Monoclinic Zr4BiAs3Se4 from first principles

Zr4BiAs3Se4 was derived from ZrSbSe (Immm) by replacing Sb by As, then replacing 25% of the As by Bi in an ordered pattern.

r2SCAN: meta-GGA DFT (our DFT code), gave the structure
PBEsol: plane-wave DFT (our DFT code), relaxed for itself
PET-OMAD-S: machine-learned potential, relaxed for itself

Computing times, on virtual CPUs of a shared AMD EPYC server
Method | k-points | One run
r2SCAN (our DFT code) | 6×5×6 | 2.8 min on 1 CPU
PBEsol (our DFT code) | 6×5×6 | 2 min on 1 CPU
OFR2 (VASP) | 6×5×6 | not given
HSE06 (VASP) | 3×3×3 | not given
PET-OMAD-S | n/a | under 1 s on 1 CPU
One run is the wall time to compute the 12-atom cell from scratch, at fixed geometry with those k-points, plus any analysis of its bands, orbitals and charges, which differs between methods.

The density of states is a broadened average over interpolated bands, and can be 20% or more from the value at the Fermi level itself.

data_Zr4BiAs3Se4
_symmetry_space_group_name_H-M 'Cm'
_symmetry_Int_Tables_number 8
_cell_length_a 6.55
_cell_length_b 12.947
_cell_length_c 6.552
_cell_angle_alpha 90
_cell_angle_beta 110.44
_cell_angle_gamma 90
loop_
_atom_site_label
_atom_site_fract_x
_atom_site_fract_y
_atom_site_fract_z
Se1 0.2544 0.2888 0.7454
Se2 0.2542 0.2097 0.246
Zr1 0.4988 0.3647 0.4929
Zr2 0.0079 0.3647 0
Bi1 0.1093 0 0.8906
As1 0.6172 0 0.3829
As2 0.3797 0 0.6208
As3 0.8634 0 0.1372

Property | r2SCAN | PBEsol | PET-OMAD-S
Formation energy (eV/atom) | −1.180 | −1.078 | −1.046
Volume per atom (Å³) | 21.69 | 20.86 | 21.03
Bulk modulus (GPa) | n/a | 97 | 83
Density of states within 0.4 eV of E_F (states/eV per atom) | 0.20 | 0.21 | n/a
Shear modulus (GPa) | n/a | 61 | 49
Debye temperature from elasticity (K) | n/a | 345 | 308

It has no band gap in r2SCAN, and the states at the Fermi level are mainly Zr d and As p.

At 0 K, r2SCAN finds no imaginary vibration at the zone centre. Its r2SCAN energy of mixing from ZrAsSe and ZrBiSe in the Immm structure is +8 meV/atom.